Monoclinic MgCdHg2SeTe3 from first principles

This crystal was derived from MgCd3SeTe3 (Cm; itself made from CdTe by substitution) by replacing 66.7% of the Cd by Hg in an ordered pattern.

r2SCAN: meta-GGA DFT (our DFT code), gave the structure
HSE06: hybrid DFT (VASP), at the r2SCAN geometry
PBEsol: plane-wave DFT (our DFT code), relaxed for itself

Computing times, on virtual CPUs of a shared AMD EPYC server
Method | k-points | One run
r2SCAN (our DFT code) | 6×4×6 | 2.5 min on 1 CPU
PBEsol (our DFT code) | 6×4×6 | 2.3 min on 1 CPU
r2SCAN-L (VASP) | 6×4×6 | not given
M11 (VASP) | 3×2×3 | not given
HSE06 (VASP) | 3×2×3 | not given
One run is the wall time to compute the 8-atom cell from scratch, at fixed geometry with those k-points, plus any analysis of its bands, orbitals and charges, which differs between methods.

Spin-orbit coupling is left out of the properties listed below, though the crystal holds Hg and Te.

The crystal is monoclinic (Cm). Its primitive cell in POSCAR format:
MgCdHg2SeTe3
1.0
0 4.5648 0
-3.6706 0 6.9347
8.4349 -2.2824 0.006
Mg Se Hg Cd Te
1 1 2 1 3
Direct
0.5004 0.826 0.0008
0.8116 0.145 0.6231
0.9936 0.3316 0.9872
0.7475 0.4063 0.4951
0.2582 0.9366 0.5164
0.0667 0.7382 0.1334
0.3143 0.6458 0.6285
0.5578 0.2204 0.1155

At 0 K, r2SCAN finds no imaginary vibration at the zone centre. Its r2SCAN energy of mixing from MgCd3SeTe3 and MgHg3SeTe3 in the Cm structure is −3 meV/atom.

Property | Method and value
Band gap (eV) | r2SCAN gives 0.46, HSE06 gives 0.86, PBEsol gives 0.06
Formation energy (eV/atom) | r2SCAN gives −0.518, PBEsol gives −0.385
Volume per atom (Å³) | r2SCAN gives 33.39, PBEsol gives 32.58
Bulk modulus (GPa) | PBEsol gives 41
Harmonic-mean electron mass (m_e) | r2SCAN gives 0.055
Harmonic-mean hole mass (m_e) | r2SCAN gives 0.17

In r2SCAN the gap is direct; the valence edge is mainly Te p. M11 typically makes a semiconductor's gap 4.2 eV too wide. The hybrid M11 in the program VASP disagrees on the band gap, giving 4.94 eV.